Cu2In2SSe3 (P1)

This crystal was built from Cu2B2SSe3 (C2) by rearranging the S and Se atoms into a pattern of space group P1, then replacing B by In.

r2SCAN: meta-GGA DFT (VASP), gave the structure
HSE06: hybrid DFT (VASP), at the r2SCAN geometry
PBEsol: plane-wave DFT (Quantum ESPRESSO), relaxed for itself

Computing times, on virtual CPUs of a shared AMD EPYC server
Method | k-points | One run
r2SCAN (VASP) | 4×4×4 | not given
r2SCAN (GPAW) | 4×4×4 | 32 min on 8 CPUs
PBEsol (Quantum ESPRESSO) | 4×4×4 | not given
TASK (GPAW) | 4×4×4 | 27 min on 8 CPUs
HSE06 (VASP) | 3×3×2 | not given
HSEsol (VASP) | 3×3×2 | not given
One run is the wall time to compute the 16-atom cell from scratch, at fixed geometry with those k-points, plus any analysis of its bands, orbitals and charges, which differs between methods.

The formation energy's elemental references include the S8 molecule.

The crystal is triclinic (P1). Its primitive cell in extended XYZ format, in Å:
16
Lattice="-6.4383 -2.868 -0.1585 -3.7562 2.8689 -5.2271 2.6774 -5.7349 -5.0688" pbc="T T T"
In -3.253 -0.167 -3.26
In -6.93 -3.041 -8.489
In -4.413 -5.892 -7.192
In -4.41 -0.134 -7.134
S -5.158 -1.688 -2.642
S -4.981 -4.472 -9.204
Se -2.48 -1.77 -7.757
Se -3.817 1.492 -5.19
Se -3.826 -4.281 -5.204
Se -1.174 -1.548 -4.002
Se -0.004 -4.468 -6.231
Se -6.467 -1.55 -6.379
Cu -1.868 -3.005 -5.787
Cu -4.559 -2.836 -0.742
Cu -5.72 -2.909 -4.485
Cu -3.209 -3.126 -9.645

At 0 K, the machine-learned potential PET-OMat-S+D3(BJ) finds no imaginary vibration at the zone centre.

Method | Band gap (eV) | Formation energy (eV/atom) | Volume per atom (Å³)
r2SCAN | 0.14 | −0.579 | 23.70
HSE06 | 0.87 | n/a | n/a
PBEsol | 0.00 | −0.431 | 23.12

The r2SCAN gap is so narrow that the bands may be crossed or inverted.

The measured band gap is 1.1 eV at 295 K (Tembhurkar et al., 1992; on samples of about this composition whose sites are disordered), while HSE06 gives 0.87 eV.